Relaxed structures: Cs2PtC2

A uniaxial stress strained Cs2PtC2 along [0001]. Positive strain is tensile. The atoms and the rest of the lattice relaxed, so that the only stress is the imposed one.

Cs2PtC2 (P-3m1), relaxed in SCAN (GPAW):
{"group": "P-3m1", "cell": {"a": 5.688, "c": 5.155}, "sites": [["C", "2c", 0, 0, 0.3772], ["Cs", "2d", "1/3", "2/3", 0.2785], ["Pt", "1a", 0, 0, 0]]}

Cs2PtC2 (P-3m1), +1.5% uniaxial strain along [0001], relaxed in PBEsol (VASP):
{"group": "P-3m1", "cell": {"a": 5.583, "c": 5.276}, "sites": [["C", "2c", 0, 0, 0.3786], ["Cs", "2d", "1/3", "2/3", 0.2682], ["Pt", "1a", 0, 0, 0]]}

Cs2PtC2 (P-3m1), +1.5% uniaxial strain along [0001], relaxed in PBE (GPAW):
{"group": "P-3m1", "cell": {"a": 5.749, "c": 5.323}, "sites": [["C", "2c", 0, 0, 0.3796], ["Cs", "2d", "1/3", "2/3", 0.2696], ["Pt", "1a", 0, 0, 0]]}

Cs2PtC2 (P-3m1), +1.5% uniaxial strain along [0001], relaxed in SCAN (GPAW):
{"group": "P-3m1", "cell": {"a": 5.672, "c": 5.232}, "sites": [["C", "2c", 0, 0, 0.3785], ["Cs", "2d", "1/3", "2/3", 0.2755], ["Pt", "1a", 0, 0, 0]]}

Cs2PtC2 (P-3m1), +3% uniaxial strain along [0001], relaxed in PBEsol (VASP):
{"group": "P-3m1", "cell": {"a": 5.568, "c": 5.354}, "sites": [["C", "2c", 0, 0, 0.3799], ["Cs", "2d", "1/3", "2/3", 0.2652], ["Pt", "1a", 0, 0, 0]]}

Cs2PtC2 (P-3m1), +3% uniaxial strain along [0001], relaxed in PBE (GPAW):
{"group": "P-3m1", "cell": {"a": 5.734, "c": 5.402}, "sites": [["C", "2c", 0, 0, 0.381], ["Cs", "2d", "1/3", "2/3", 0.2672], ["Pt", "1a", 0, 0, 0]]}

Cs2PtC2 (P-3m1), +3% uniaxial strain along [0001], relaxed in SCAN (GPAW):
{"group": "P-3m1", "cell": {"a": 5.659, "c": 5.309}, "sites": [["C", "2c", 0, 0, 0.38], ["Cs", "2d", "1/3", "2/3", 0.2728], ["Pt", "1a", 0, 0, 0]]}

Cs2PtC2 (P-3m1), +4.5% uniaxial strain along [0001], relaxed in PBEsol (VASP):
{"group": "P-3m1", "cell": {"a": 5.553, "c": 5.432}, "sites": [["C", "2c", 0, 0, 0.3813], ["Cs", "2d", "1/3", "2/3", 0.2623], ["Pt", "1a", 0, 0, 0]]}

Cs2PtC2 (P-3m1), +4.5% uniaxial strain along [0001], relaxed in PBE (GPAW):
{"group": "P-3m1", "cell": {"a": 5.719, "c": 5.48}, "sites": [["C", "2c", 0, 0, 0.3824], ["Cs", "2d", "1/3", "2/3", 0.2649], ["Pt", "1a", 0, 0, 0]]}

Cs2PtC2 (P-3m1), +4.5% uniaxial strain along [0001], relaxed in SCAN (GPAW):
{"group": "P-3m1", "cell": {"a": 5.643, "c": 5.386}, "sites": [["C", "2c", 0, 0, 0.3814], ["Cs", "2d", "1/3", "2/3", 0.2701], ["Pt", "1a", 0, 0, 0]]}

Cs2PtC2 (P-3m1), +4.5% uniaxial strain along [0001], other dimensions held, relaxed in PBEsol (VASP):
{"group": "P-3m1", "cell": {"a": 5.598, "c": 5.432}, "sites": [["C", "2c", 0, 0, 0.3812], ["Cs", "2d", "1/3", "2/3", 0.2618], ["Pt", "1a", 0, 0, 0]]}

Cs2PtC2 (P-3m1), +4.5% uniaxial strain along [0001], other dimensions held, relaxed in PBE (GPAW):
{"group": "P-3m1", "cell": {"a": 5.764, "c": 5.48}, "sites": [["C", "2c", 0, 0, 0.3823], ["Cs", "2d", "1/3", "2/3", 0.2645], ["Pt", "1a", 0, 0, 0]]}

Cs2PtC2 (P-3m1), +4.5% uniaxial strain along [0001], other dimensions held, relaxed in SCAN (GPAW):
{"group": "P-3m1", "cell": {"a": 5.689, "c": 5.386}, "sites": [["C", "2c", 0, 0, 0.3813], ["Cs", "2d", "1/3", "2/3", 0.2698], ["Pt", "1a", 0, 0, 0]]}
